Relaxed structures: Al3InN4

The amount of C in Al3InN4 was varied, by putting it in place of one N atom (next to 6 Al) in cells of 64, 32 and 16 atoms. In each cell the atoms and the lattice relaxed.

C substituting for N (next to 6 Al) in Al3InN4 (Pm-3m), 3.12% C, relaxed in LDA (VASP):
{"group": "Pm-3m", "cell": {"a": 8.451}, "sites": [["Al", "6e", 0, 0, 0.2472], ["Al", "6f", 0.2505, 0.5, 0.5], ["Al", "12h", 0, 0.2513, 0.5], ["C", "1a", 0, 0, 0], ["In", "8g", 0.2497, 0.2497, 0.2497], ["N", "1b", 0.5, 0.5, 0.5], ["N", "3c", 0, 0.5, 0.5], ["N", "3d", 0, 0, 0.5], ["N", "12i", 0, 0.2544, 0.2544], ["N", "12j", 0.2511, 0.2511, 0.5]]}

C substituting for N (next to 6 Al) in Al3InN4 (Pm-3m), 6.25% C, relaxed in LDA (VASP):
{"group": "Im-3m", "cell": {"a": 8.455}, "sites": [["Al", "12d", 0, 0.25, 0.5], ["Al", "12e", 0, 0, 0.2469], ["C", "2a", 0, 0, 0], ["In", "8c", 0.25, 0.25, 0.25], ["N", "6b", 0, 0, 0.5], ["N", "24h", 0, 0.2534, 0.2534]]}

C substituting for N (next to 6 Al) in Al3InN4 (Pm-3m), 12.5% C, spin-polarized, relaxed in LDA (VASP):
{"group": "Fm-3m", "cell": {"a": 8.478}, "sites": [["Al", "24e", 0, 0, 0.2521], ["C", "4b", 0, 0, 0.5], ["In", "8c", 0.25, 0.25, 0.25], ["N", "4a", 0, 0, 0], ["N", "24d", 0, 0.25, 0.25]]}
